Y4Cd3Hg (Im-3m)

Y4Cd3Hg was modelled from YCd (Pm-3m) by replacing 25% of the Cd by Hg in an ordered pattern.

Structure relaxed by PBEsol in the program VASP.

Computing times, on virtual CPUs of a shared Intel Xeon server
Method | k-points | One run
PBEsol (VASP) | 7×7×7 | 1.8 min on 1 CPU
One run is the wall time to compute the 8-atom cell from scratch, at fixed geometry with those k-points, plus any analysis of its bands, orbitals and charges, which differs between methods.

The thermal expansion is from quasi-harmonic theory to first order, for the perfect crystal. Against 85 measured crystals, PBEsol's mean coefficient was typically 8% off in insulators and 12% in metals, mostly too low, and one time in ten a quarter off or more. The phonons were computed in supercells, with k-meshes of their own and a smearing of 0.3 eV. The heat capacity is that of harmonic phonons and any free electrons at the static lattice, with the work of expansion. Against 97 measured crystals, PBEsol's heat capacity was typically 1.5% off, and one time in ten 5% or more. The k-mesh alone can make changes of about 3% in the density of states, so its trend here is hardly resolved.

The crystal is cubic (Im-3m). Its primitive cell in POSCAR format:
Y4Cd3Hg
1.0
3.6807 3.6807 3.6807
-3.6807 3.6807 -3.6807
-3.6807 -3.6807 3.6807
Y Hg Cd
4 1 3
Direct
0.5 0 0
0.5 0.5 0.5
0 0 0.5
0 0.5 0
0 0 0
0 0.5 0.5
0.5 0 0.5
0.5 0.5 0

At 0 K, PBEsol finds no imaginary vibration at the zone centre.

Property | PBEsol
Formation energy (eV/atom) | −0.435
Volume per atom (Å³) | 24.93
Mean linear thermal expansion coefficient at 300 K (10⁻⁶/K) | 12.9
Heat capacity at constant pressure at 300 K (J/(K·mol of atoms)) | 25.6

It has no band gap in PBEsol, and the states at the Fermi level are mainly Y d.